Relaxed structures: La6BiSb3Te2

One point defect at a time was put into La6BiSb3Te2: Te vacancy; La vacancy (next to 3 Sb and 3 Te). The perfect cell has 36 atoms. Its lattice was held, and the atoms relaxed.

A neutral Te vacancy in La6BiSb3Te2 (P-1), 36-atom cell, relaxed in r2SCAN:
35
Lattice="-2.1445 4.6339 9.0302 10.1119 -6.9556 0.0034 10.1057 6.9466 0.0017" pbc="T T T"
La 13.327 -2.324 0.706
La 3.219 -0.001 0.71
La 13.334 2.313 0.702
Sb 6.37 -0.02 1.505
Sb 16.471 2.328 1.529
Sb 6.364 4.629 1.515
La 9.547 -4.639 2.279
La 9.53 -0.003 2.28
La 9.543 4.627 2.28
Te 12.781 -0.005 3.026
Te 2.673 2.311 3.024
Te 12.781 4.633 3.031
La 5.901 -2.329 3.721
La 16.025 -0.006 3.742
La 5.897 2.326 3.697
Sb 9.031 -2.317 4.521
Sb 9.025 2.306 4.517
Sb 9.067 6.948 4.524
La 12.171 2.319 5.317
La 2.065 4.622 5.309
La 12.172 6.947 5.313
Te 15.405 2.323 6.019
Te 5.297 4.617 6.007
La 8.548 -0.006 6.754
La 8.538 4.624 6.752
La 8.533 9.271 6.759
Sb 11.68 -0.008 7.513
Sb 1.606 2.312 7.513
Sb 11.714 4.633 7.519
La 4.74 2.327 8.336
La 4.729 6.945 8.312
La 14.844 4.61 8.361
Bi 7.955 -2.314 9.024
Bi 7.955 2.306 9.022
Bi 7.961 6.944 9.029

A neutral Te vacancy in La6BiSb3Te2 (P-1), 36-atom cell, relaxed in PBEsol:
35
Lattice="-2.1062 4.5607 8.8861 9.9476 -6.8472 0.0081 9.9395 6.8354 0.0059" pbc="T T T"
La 13.111 -2.289 0.715
La 3.168 -0.001 0.716
La 13.116 2.274 0.71
Sb 6.274 -0.022 1.482
Sb 16.207 2.289 1.514
Sb 6.266 4.556 1.493
La 9.403 -4.567 2.252
La 9.387 -0.004 2.254
La 9.397 4.552 2.253
Te 12.573 -0.007 2.98
Te 2.628 2.274 2.974
Te 12.57 4.559 2.985
La 5.793 2.295 3.643
La 5.796 -2.3 3.67
La 15.748 -0.008 3.705
Sb 8.88 2.268 4.45
Sb 8.886 -2.281 4.453
Sb 8.922 6.836 4.456
La 11.991 2.281 5.226
La 2.051 4.549 5.213
La 11.977 6.835 5.225
Te 15.158 2.286 5.938
Te 5.215 4.54 5.918
La 8.409 -0.007 6.645
La 8.392 4.549 6.643
La 8.385 9.123 6.649
Sb 11.484 -0.01 7.399
Sb 1.576 2.276 7.396
Sb 11.518 4.558 7.405
La 4.662 2.293 8.198
La 14.6 4.532 8.228
La 4.652 6.834 8.166
Bi 7.83 -2.278 8.885
Bi 7.829 2.267 8.883
Bi 7.832 6.833 8.888

A neutral La vacancy (next to 3 Sb and 3 Te) in La6BiSb3Te2 (P-1), 36-atom cell, relaxed in r2SCAN:
35
Lattice="-2.1445 4.6339 9.0302 10.1119 -6.9556 0.0034 10.1057 6.9466 0.0017" pbc="T T T"
Bi 10.091 -2.32 0.003
Bi 10.106 2.319 0.007
La 13.341 2.322 0.646
La 13.324 -2.327 0.71
La 3.209 -0.007 0.75
Sb 6.368 -0.006 1.511
Sb 16.48 2.318 1.517
Sb 6.374 4.625 1.513
La 9.559 -4.668 2.311
La 9.53 -0.005 2.275
La 9.556 4.66 2.311
Te 12.764 0 3.037
Te 2.677 2.343 3.013
Te 12.789 4.582 2.997
La 5.871 -2.299 3.733
La 16.007 -0.009 3.713
La 5.876 2.294 3.731
Sb 9.035 -2.323 4.514
Sb 9.035 2.314 4.518
Sb 8.981 6.947 4.504
La 12.172 2.359 5.327
La 2.058 4.585 5.334
Te 5.324 -0.004 6.006
Te 15.412 2.311 6.018
Te 5.302 4.63 6.013
La 8.588 4.659 6.742
La 8.586 9.235 6.739
La 8.528 -0.005 6.762
Sb 11.712 -0.012 7.517
Sb 1.6 2.355 7.545
Sb 11.714 4.604 7.535
La 4.717 2.292 8.299
La 14.822 4.646 8.303
La 4.741 6.949 8.337
Bi 18.06 4.617 9.03

A neutral La vacancy (next to 3 Sb and 3 Te) in La6BiSb3Te2 (P-1), 36-atom cell, relaxed in PBEsol:
35
Lattice="-2.1062 4.5607 8.8861 9.9476 -6.8472 0.0081 9.9395 6.8354 0.0059" pbc="T T T"
Bi 9.928 -2.286 0.009
Bi 9.94 2.281 0.013
La 13.112 -2.287 0.71
La 3.162 -0.015 0.735
La 13.123 2.285 0.671
Sb 6.269 -0.009 1.488
Sb 16.217 2.278 1.504
Sb 6.274 4.553 1.492
La 9.413 -4.591 2.28
La 9.383 -0.006 2.252
La 9.405 4.579 2.281
Te 12.563 -0.001 2.99
Te 2.632 2.287 2.966
Te 12.573 4.535 2.974
La 5.769 -2.267 3.685
La 15.746 -0.01 3.677
La 5.771 2.259 3.68
Sb 8.891 -2.288 4.447
Sb 8.868 6.835 4.446
Sb 8.889 2.276 4.452
La 11.988 2.313 5.238
La 2.042 4.517 5.234
Te 5.208 -0.004 5.908
Te 15.167 2.272 5.934
Te 5.222 4.556 5.924
La 8.377 -0.007 6.65
La 8.435 4.578 6.638
La 8.433 9.094 6.634
Sb 11.513 -0.015 7.401
Sb 1.577 2.289 7.401
Sb 11.523 4.554 7.404
La 4.644 2.256 8.161
La 14.585 4.569 8.171
La 4.661 6.838 8.192
Bi 17.768 4.542 8.896
